Relaxed structures: Hg4Zn2Se3Te3

In Hg4Zn2Se3Te3, one Hg atom in 8 (site 4 of 4) was replaced by Ga, Cd or Au. All runs used one cell of 24 atoms, in which the atoms and the lattice relaxed.

Hg4Zn2Se3Te3 (Pm), relaxed in r2SCAN:
{"group": "Pm", "cell": {"a": 7.613, "b": 4.379, "c": 10.799, "beta": 90.51}, "sites": [["Hg", "1a", 0.0001, 0, 0.9839], ["Hg", "1a", 0.3385, 0, 0.332], ["Hg", "1a", 0.6672, 0, 0.6758], ["Hg", "1b", 0.8349, 0.5, 0.3568], ["Se", "1a", 0.6485, 0, 0.9234], ["Se", "1b", 0.1827, 0.5, 0.9039], ["Se", "1b", 0.8494, 0.5, 0.6021], ["Te", "1a", 0.3172, 0, 0.5914], ["Te", "1a", 0.9959, 0, 0.2442], ["Te", "1b", 0.5084, 0.5, 0.2292], ["Zn", "1b", 0.1594, 0.5, 0.6759], ["Zn", "1b", 0.4977, 0.5, 0.9814]]}

Hg4Zn2Se3Te3 (Pm), relaxed in r2SCAN+rVV10:
{"group": "Pm", "cell": {"a": 7.564, "b": 4.349, "c": 10.736, "beta": 90.49}, "sites": [["Hg", "1a", 0.3381, 0, 0.3308], ["Hg", "1a", 0.6656, 0, 0.6751], ["Hg", "1a", 0.9993, 0, 0.9828], ["Hg", "1b", 0.836, 0.5, 0.3589], ["Se", "1a", 0.6483, 0, 0.9232], ["Se", "1b", 0.1833, 0.5, 0.9045], ["Se", "1b", 0.8494, 0.5, 0.6036], ["Te", "1a", 0.3163, 0, 0.5904], ["Te", "1a", 0.995, 0, 0.2436], ["Te", "1b", 0.5102, 0.5, 0.2291], ["Zn", "1b", 0.1601, 0.5, 0.6765], ["Zn", "1b", 0.4985, 0.5, 0.9815]]}

Hg4Zn2Se3Te3 (Pm), relaxed in revPBE0:
{"group": "Pm", "cell": {"a": 7.66, "b": 4.434, "c": 10.83, "beta": 90.22}, "sites": [["Hg", "1a", 0.0018, 0, 0.9881], ["Hg", "1a", 0.3407, 0, 0.3322], ["Hg", "1a", 0.6681, 0, 0.6755], ["Hg", "1b", 0.8347, 0.5, 0.3517], ["Se", "1a", 0.6517, 0, 0.9228], ["Se", "1b", 0.1795, 0.5, 0.9049], ["Se", "1b", 0.846, 0.5, 0.5987], ["Te", "1a", 0.3187, 0, 0.5918], ["Te", "1a", 0.998, 0, 0.2464], ["Te", "1b", 0.5066, 0.5, 0.2309], ["Zn", "1b", 0.1569, 0.5, 0.6744], ["Zn", "1b", 0.4974, 0.5, 0.9825]]}

Ga substituting for Hg (site 4 of 4) in Hg4Zn2Se3Te3 (Pm), 1 in 8, relaxed in r2SCAN:
24
Lattice="0 -8.7488 0 7.6009 -4.3744 -0.0309 -0.0438 4.3744 10.7571" pbc="T T T"
Zn 3.843 -6.541 0.158
Zn 3.843 -2.208 0.158
Hg 0.029 -4.374 0.316
Hg 7.596 -4.374 0.273
Se 2.711 -8.749 0.707
Se 2.711 -4.374 0.789
Se 6.18 -10.915 1.043
Se 6.18 -6.583 1.043
Hg 2.466 -8.749 3.405
Zn 6.347 -10.922 3.496
Zn 6.347 -6.576 3.496
Hg 2.522 -4.374 3.484
Se 1.109 -6.551 4.224
Se 1.109 -2.198 4.224
Te 5.177 -4.374 4.376
Te 5.117 -8.749 4.511
Hg 1.156 -6.584 6.855
Hg 1.156 -2.165 6.855
Hg 5.094 -4.374 7.171
Ga 5.044 0 7.197
Te 7.506 -8.749 8.1
Te 3.759 -6.647 8.173
Te 3.759 -2.101 8.173
Te 0.056 0 8.217

Ga substituting for Hg (site 4 of 4) in Hg4Zn2Se3Te3 (Pm), 1 in 8, relaxed in PBEsol:
24
Lattice="0 -8.6914 0 7.5207 -4.3457 -0.0345 -0.0489 4.3457 10.6742" pbc="T T T"
Hg 7.518 -8.691 0.24
Zn 3.793 -6.5 0.163
Hg 7.496 -4.346 0.242
Zn 3.793 -2.191 0.163
Se 2.661 -8.691 0.708
Se 2.659 -4.346 0.769
Se 6.126 -10.848 1.03
Se 6.126 -6.535 1.03
Hg 2.434 -8.691 3.381
Hg 2.472 -4.346 3.433
Zn 6.288 -10.851 3.476
Zn 6.288 -6.531 3.476
Se 1.115 -6.51 4.211
Se 1.115 -2.181 4.211
Te 5.111 -4.346 4.327
Te 5.066 -8.691 4.455
Hg 1.165 -6.531 6.824
Hg 1.165 -2.16 6.824
Hg 5.023 -4.346 7.093
Ga 4.986 0 7.131
Te 7.442 -8.691 8.042
Te 3.72 -6.593 8.125
Te 3.72 -2.099 8.125
Te 0.049 0 8.137

Ga substituting for Hg (site 4 of 4) in Hg4Zn2Se3Te3 (Pm), 1 in 8, relaxed in r2SCAN+rVV10:
24
Lattice="0 -8.6915 0 7.5512 -4.3457 -0.033 -0.0468 4.3457 10.684" pbc="T T T"
Zn 3.805 -6.497 0.14
Zn 3.805 -2.195 0.14
Hg 0.041 -4.346 0.349
Hg 7.541 -4.346 0.284
Se 2.688 -8.691 0.689
Se 2.7 -4.346 0.796
Se 6.129 -10.842 1.024
Se 6.129 -6.541 1.024
Hg 2.457 -8.691 3.374
Zn 6.294 -10.847 3.463
Zn 6.294 -6.536 3.463
Hg 2.534 -4.346 3.486
Se 1.102 -6.506 4.17
Se 1.102 -2.185 4.17
Te 5.163 -4.346 4.371
Te 5.082 -8.691 4.481
Hg 1.128 -6.54 6.781
Hg 1.128 -2.152 6.781
Hg 5.08 -4.346 7.162
Ga 5.01 0 7.156
Te 7.463 -8.691 8.053
Te 3.717 -6.601 8.109
Te 3.717 -2.09 8.109
Te 0.083 0 8.184

Ga substituting for Hg (site 4 of 4) in Hg4Zn2Se3Te3 (Pm), 1 in 8, relaxed in HSE06:
24
Lattice="0 -8.7825 0 7.5997 -4.3912 -0.0231 -0.0327 4.3912 10.7841" pbc="T T T"
Hg 7.595 -8.782 0.241
Zn 3.839 -6.566 0.184
Zn 3.839 -2.216 0.184
Hg 7.574 -4.391 0.251
Se 2.683 -8.782 0.732
Se 2.675 -4.391 0.79
Se 6.2 -10.958 1.048
Se 6.2 -6.607 1.048
Hg 2.461 -8.782 3.421
Zn 6.373 -10.973 3.517
Zn 6.373 -6.592 3.517
Hg 2.5 -4.391 3.466
Se 1.144 -6.579 4.272
Se 1.144 -2.203 4.272
Te 5.155 -4.391 4.384
Te 5.116 -8.782 4.527
Hg 1.189 -6.605 6.911
Hg 1.189 -2.177 6.911
Hg 5.087 -4.391 7.168
Ga 5.046 0 7.207
Te 7.513 -8.782 8.113
Te 3.78 -6.671 8.193
Te 3.78 -2.112 8.193
Te 0.049 0 8.207

Cd substituting for Hg (site 4 of 4) in Hg4Zn2Se3Te3 (Pm), 1 in 8, relaxed in r2SCAN:
24
Lattice="0 -8.7533 0 7.609 -4.3766 -0.0395 -0.0559 4.3766 10.8044" pbc="T T T"
Hg 7.605 -8.753 0.133
Hg 7.603 -4.377 0.13
Zn 3.817 -6.567 0.182
Zn 3.817 -2.186 0.182
Se 2.666 -8.753 0.816
Se 2.669 -4.377 0.814
Se 6.213 -10.942 1.005
Se 6.213 -6.565 1.005
Zn 6.38 -10.941 3.466
Hg 2.512 -8.753 3.488
Zn 6.38 -6.566 3.466
Hg 2.51 -4.377 3.489
Se 1.125 -6.565 4.299
Se 1.125 -2.188 4.299
Te 5.176 -8.753 4.387
Te 5.173 -4.377 4.383
Hg 1.226 -6.566 6.951
Hg 1.226 -2.187 6.951
Hg 4.989 -4.377 7.183
Cd 4.998 0 7.186
Te -0.018 -4.377 8.163
Te -0.016 0 8.166
Te 3.708 -6.573 8.31
Te 3.708 -2.181 8.31

Cd substituting for Hg (site 4 of 4) in Hg4Zn2Se3Te3 (Pm), 1 in 8, relaxed in PBEsol:
24
Lattice="0 -8.6901 0 7.5438 -4.3451 -0.0335 -0.0474 4.3451 10.7124" pbc="T T T"
Hg 7.536 -8.69 0.138
Hg 7.535 -4.345 0.133
Zn 3.787 -6.519 0.184
Zn 3.787 -2.171 0.184
Se 2.637 -8.69 0.805
Se 2.64 -4.345 0.804
Se 6.169 -10.863 0.999
Se 6.169 -6.517 0.999
Zn 6.334 -10.862 3.449
Zn 6.334 -6.518 3.449
Hg 2.486 -8.69 3.455
Hg 2.484 -4.345 3.456
Se 1.13 -6.518 4.271
Te 5.129 -4.345 4.348
Se 1.13 -2.172 4.271
Te 5.133 -8.69 4.351
Hg 1.219 -6.516 6.902
Hg 1.219 -2.174 6.902
Hg 4.953 -4.345 7.122
Cd 4.953 0 7.121
Te -0.02 -4.345 8.09
Te -0.009 0 8.096
Te 3.682 -6.524 8.24
Te 3.682 -2.166 8.24

Cd substituting for Hg (site 4 of 4) in Hg4Zn2Se3Te3 (Pm), 1 in 8, relaxed in r2SCAN+rVV10:
24
Lattice="0 -8.6926 0 7.5601 -4.3463 -0.0398 -0.0563 4.3463 10.7424" pbc="T T T"
Zn 3.787 -6.521 0.18
Hg 0 -4.346 0.181
Zn 3.787 -2.172 0.18
Hg 0 0 0.178
Se 2.649 -8.693 0.812
Se 2.651 -4.346 0.811
Se 6.17 -10.866 0.994
Se 6.17 -6.519 0.994
Zn 6.335 -10.866 3.44
Zn 6.335 -6.519 3.44
Hg 2.505 -8.693 3.474
Hg 2.504 -4.346 3.475
Se 1.119 -6.52 4.262
Se 1.119 -2.173 4.262
Te 5.149 -8.693 4.368
Te 5.146 -4.346 4.367
Hg 1.213 -6.52 6.893
Hg 1.213 -2.172 6.893
Hg 4.957 -4.346 7.153
Cd 4.967 0 7.151
Te -0.013 -4.346 8.122
Te -0.011 0 8.125
Te 3.672 -6.528 8.264
Te 3.672 -2.164 8.264

Cd substituting for Hg (site 4 of 4) in Hg4Zn2Se3Te3 (Pm), 1 in 8, relaxed in revPBE0:
24
Lattice="0 -8.8636 0 7.6557 -4.4318 -0.0201 -0.0285 4.4318 10.8363" pbc="T T T"
Hg 7.636 -8.864 0.106
Hg 7.633 -4.432 0.106
Zn 3.841 -6.651 0.182
Zn 3.841 -2.213 0.182
Se 2.657 -8.864 0.83
Se 2.66 -4.432 0.831
Se 6.275 -11.08 1.014
Se 6.275 -6.648 1.014
Zn 6.446 -11.08 3.509
Hg 2.528 -8.864 3.507
Zn 6.446 -6.647 3.509
Hg 2.53 -4.432 3.509
Se 1.168 -6.648 4.348
Se 1.168 -2.216 4.348
Te 5.207 -8.864 4.402
Te 5.205 -4.432 4.41
Hg 1.257 -6.646 7.027
Hg 1.257 -2.217 7.027
Hg 5.029 -4.432 7.225
Cd 5.036 0 7.216
Te -0.009 -4.432 8.164
Te -0.003 0 8.165
Te 3.765 -6.654 8.328
Te 3.765 -2.21 8.328

Cd substituting for Hg (site 4 of 4) in Hg4Zn2Se3Te3 (Pm), 1 in 8, relaxed in HSE06:
24
Lattice="0 -8.8086 0 7.6066 -4.4043 -0.0189 -0.0268 4.4043 10.7676" pbc="T T T"
Hg 7.587 -8.809 0.11
Hg 7.585 -4.404 0.109
Zn 3.816 -6.609 0.185
Zn 3.816 -2.199 0.185
Se 2.641 -8.809 0.822
Se 2.644 -4.404 0.823
Se 6.236 -11.011 1.009
Se 6.236 -6.606 1.009
Zn 6.405 -11.012 3.489
Hg 2.512 -8.809 3.485
Zn 6.405 -6.606 3.489
Hg 2.513 -4.404 3.486
Se 1.163 -6.607 4.317
Se 1.163 -2.202 4.317
Te 5.176 -8.809 4.376
Te 5.173 -4.404 4.382
Hg 1.25 -6.605 6.978
Hg 1.25 -2.204 6.978
Hg 4.996 -4.404 7.178
Cd 5.002 0 7.171
Te -0.008 -4.404 8.112
Te -0.001 0 8.114
Te 3.74 -6.613 8.28
Te 3.74 -2.196 8.28

Au substituting for Hg (site 4 of 4) in Hg4Zn2Se3Te3 (Pm), 1 in 8, spin-polarized, relaxed in r2SCAN:
24
Lattice="0 -8.6788 0 7.5466 -4.3394 -0.0398 -0.0558 4.3394 10.8222" pbc="T T T"
Hg 7.528 -8.679 0.144
Hg 0.009 0 0.132
Zn 3.785 -6.507 0.172
Zn 3.785 -2.172 0.172
Se 2.647 -8.679 0.805
Se 2.641 -4.339 0.822
Se 6.158 -10.857 1.015
Se 6.158 -6.501 1.015
Zn 6.317 -10.829 3.478
Hg 2.549 -8.679 3.49
Zn 6.317 -6.528 3.478
Hg 2.476 -4.339 3.501
Se 1.117 -6.522 4.318
Se 1.117 -2.157 4.318
Te 5.127 -4.339 4.403
Te 5.149 -8.679 4.474
Hg 1.236 -6.475 6.964
Hg 1.236 -2.203 6.964
Hg 4.942 -4.339 7.194
Au 4.91 0 7.159
Te 7.419 -8.679 8.103
Te 0 0 8.188
Te 3.717 -6.573 8.305
Te 3.717 -2.106 8.305

Au substituting for Hg (site 4 of 4) in Hg4Zn2Se3Te3 (Pm), 1 in 8, spin-polarized, relaxed in PBEsol:
24
Lattice="0 -8.6159 0 7.4838 -4.3079 -0.034 -0.0476 4.3079 10.7307" pbc="T T T"
Hg 7.465 -8.616 0.147
Hg 0.007 0 0.131
Zn 3.756 -6.461 0.171
Zn 3.756 -2.155 0.171
Se 2.62 -8.616 0.798
Se 2.615 -4.308 0.813
Se 6.118 -10.778 1.007
Se 6.118 -6.453 1.007
Zn 6.271 -10.749 3.459
Hg 2.512 -8.616 3.455
Zn 6.271 -6.483 3.459
Hg 2.453 -4.308 3.467
Se 1.12 -6.473 4.293
Se 1.12 -2.143 4.293
Te 5.099 -8.616 4.439
Te 5.087 -4.308 4.367
Hg 1.23 -6.425 6.919
Hg 1.23 -2.191 6.919
Hg 4.906 -4.308 7.133
Au 4.874 0 7.094
Te 7.357 -8.616 8.042
Te 0.006 0 8.118
Te 3.694 -6.527 8.234
Te 3.694 -2.089 8.234

Au substituting for Hg (site 4 of 4) in Hg4Zn2Se3Te3 (Pm), 1 in 8, spin-polarized, relaxed in r2SCAN+rVV10:
24
Lattice="0 -8.6179 0 7.4969 -4.3089 -0.0398 -0.0558 4.3089 10.7658" pbc="T T T"
Hg 7.479 -8.618 0.15
Hg 0.014 0 0.134
Zn 3.754 -6.46 0.172
Zn 3.754 -2.158 0.172
Se 2.63 -8.618 0.802
Se 2.622 -4.309 0.822
Se 6.115 -10.783 1.006
Se 6.115 -6.453 1.006
Zn 6.272 -10.756 3.455
Hg 2.542 -8.618 3.473
Zn 6.272 -6.48 3.455
Hg 2.468 -4.309 3.489
Se 1.111 -6.479 4.285
Se 1.111 -2.139 4.285
Te 5.098 -4.309 4.392
Te 5.122 -8.618 4.454
Hg 1.226 -6.424 6.911
Hg 1.226 -2.194 6.911
Au 4.868 0 7.122
Hg 4.917 -4.309 7.17
Te 7.367 -8.618 8.064
Te 0.013 0 8.151
Te 3.682 -6.524 8.267
Te 3.682 -2.094 8.267
